Relaxed structures: In4GaAs5

In In4GaAs5, every As atom was replaced by N, P or Sb. Each began in the structure of In4GaAs5, and the atoms and the lattice relaxed within its symmetry.

In4GaAs5 (R3m), relaxed in r2SCAN (our DFT code):
{"group": "R3m", "cell": {"a": 4.26, "c": 52.239}, "sites": [["As", "3a", 0, 0, 0.0015], ["As", "3a", 0, 0, 0.1988], ["As", "3a", 0, 0, 0.4028], ["As", "3a", 0, 0, 0.6001], ["As", "3a", 0, 0, 0.7971], ["Ga", "3a", 0, 0, 0.4498], ["In", "3a", 0, 0, 0.052], ["In", "3a", 0, 0, 0.2493], ["In", "3a", 0, 0, 0.6507], ["In", "3a", 0, 0, 0.8479]]}

In4GaAs5 (R3m), relaxed in TM (VASP):
{"group": "R3m", "cell": {"a": 4.239, "c": 52.003}, "sites": [["As", "3a", 0, 0, 0.0016], ["As", "3a", 0, 0, 0.1988], ["As", "3a", 0, 0, 0.4028], ["As", "3a", 0, 0, 0.6003], ["As", "3a", 0, 0, 0.7969], ["Ga", "3a", 0, 0, 0.4498], ["In", "3a", 0, 0, 0.0521], ["In", "3a", 0, 0, 0.2493], ["In", "3a", 0, 0, 0.6508], ["In", "3a", 0, 0, 0.8477]]}

In4GaN5 (R3m), relaxed in r2SCAN (our DFT code):
{"group": "R3m", "cell": {"a": 3.464, "c": 42.609}, "sites": [["Ga", "3a", 0, 0, 0.5508], ["In", "3a", 0, 0, 0.153], ["In", "3a", 0, 0, 0.3491], ["In", "3a", 0, 0, 0.751], ["In", "3a", 0, 0, 0.9471], ["N", "3a", 0, 0, 0.2042], ["N", "3a", 0, 0, 0.3996], ["N", "3a", 0, 0, 0.596], ["N", "3a", 0, 0, 0.8016], ["N", "3a", 0, 0, 0.9976]]}

In4GaN5 (R3m), relaxed in TM (VASP):
{"group": "R3m", "cell": {"a": 3.466, "c": 42.699}, "sites": [["Ga", "3a", 0, 0, 0.4491], ["In", "3a", 0, 0, 0.0529], ["In", "3a", 0, 0, 0.249], ["In", "3a", 0, 0, 0.6511], ["In", "3a", 0, 0, 0.8468], ["N", "3a", 0, 0, 0.0025], ["N", "3a", 0, 0, 0.1985], ["N", "3a", 0, 0, 0.404], ["N", "3a", 0, 0, 0.6006], ["N", "3a", 0, 0, 0.7956]]}

In4GaP5 (R3m), relaxed in r2SCAN (our DFT code):
{"group": "R3m", "cell": {"a": 4.113, "c": 50.492}, "sites": [["Ga", "3a", 0, 0, 0.5503], ["In", "3a", 0, 0, 0.1523], ["In", "3a", 0, 0, 0.3493], ["In", "3a", 0, 0, 0.7508], ["In", "3a", 0, 0, 0.9478], ["P", "3a", 0, 0, 0.203], ["P", "3a", 0, 0, 0.3998], ["P", "3a", 0, 0, 0.597], ["P", "3a", 0, 0, 0.8013], ["P", "3a", 0, 0, 0.9983]]}

In4GaP5 (R3m), relaxed in TM (VASP):
{"group": "R3m", "cell": {"a": 4.093, "c": 50.281}, "sites": [["Ga", "3a", 0, 0, 0.5503], ["In", "3a", 0, 0, 0.1525], ["In", "3a", 0, 0, 0.3492], ["In", "3a", 0, 0, 0.7508], ["In", "3a", 0, 0, 0.9478], ["P", "3a", 0, 0, 0.2033], ["P", "3a", 0, 0, 0.3997], ["P", "3a", 0, 0, 0.597], ["P", "3a", 0, 0, 0.8013], ["P", "3a", 0, 0, 0.9982]]}

In4GaSb5 (R3m), relaxed in r2SCAN (our DFT code):
{"group": "R3m", "cell": {"a": 4.579, "c": 56.129}, "sites": [["Ga", "3a", 0, 0, 0.45], ["In", "3a", 0, 0, 0.0518], ["In", "3a", 0, 0, 0.2493], ["In", "3a", 0, 0, 0.6506], ["In", "3a", 0, 0, 0.848], ["Sb", "3a", 0, 0, 0.0013], ["Sb", "3a", 0, 0, 0.1989], ["Sb", "3a", 0, 0, 0.4025], ["Sb", "3a", 0, 0, 0.6001], ["Sb", "3a", 0, 0, 0.7974]]}

In4GaP5 (R3m), held on the lattice of In4GaAs5, relaxed in r2SCAN (our DFT code):
{"group": "R3m", "cell": {"a": 4.26, "c": 52.24}, "sites": [["Ga", "3a", 0, 0, 0.4494], ["In", "3a", 0, 0, 0.0521], ["In", "3a", 0, 0, 0.2494], ["In", "3a", 0, 0, 0.6507], ["In", "3a", 0, 0, 0.848], ["P", "3a", 0, 0, 0.0015], ["P", "3a", 0, 0, 0.1988], ["P", "3a", 0, 0, 0.4028], ["P", "3a", 0, 0, 0.6001], ["P", "3a", 0, 0, 0.7972]]}

In4GaP5 (R3m), held on the lattice of In4GaAs5, relaxed in PBEsol (our DFT code):
{"group": "R3m", "cell": {"a": 4.247, "c": 52.052}, "sites": [["Ga", "3a", 0, 0, 0.4495], ["In", "3a", 0, 0, 0.0521], ["In", "3a", 0, 0, 0.2494], ["In", "3a", 0, 0, 0.6507], ["In", "3a", 0, 0, 0.848], ["P", "3a", 0, 0, 0.0015], ["P", "3a", 0, 0, 0.1988], ["P", "3a", 0, 0, 0.4027], ["P", "3a", 0, 0, 0.6001], ["P", "3a", 0, 0, 0.7972]]}

In4GaP5 (R3m), held on the lattice of In4GaAs5, relaxed in TM (VASP):
{"group": "R3m", "cell": {"a": 4.239, "c": 52.02}, "sites": [["Ga", "3a", 0, 0, 0.4487], ["In", "3a", 0, 0, 0.0522], ["In", "3a", 0, 0, 0.2496], ["In", "3a", 0, 0, 0.6511], ["In", "3a", 0, 0, 0.8479], ["P", "3a", 0, 0, 0.0018], ["P", "3a", 0, 0, 0.1989], ["P", "3a", 0, 0, 0.4025], ["P", "3a", 0, 0, 0.6005], ["P", "3a", 0, 0, 0.7968]]}
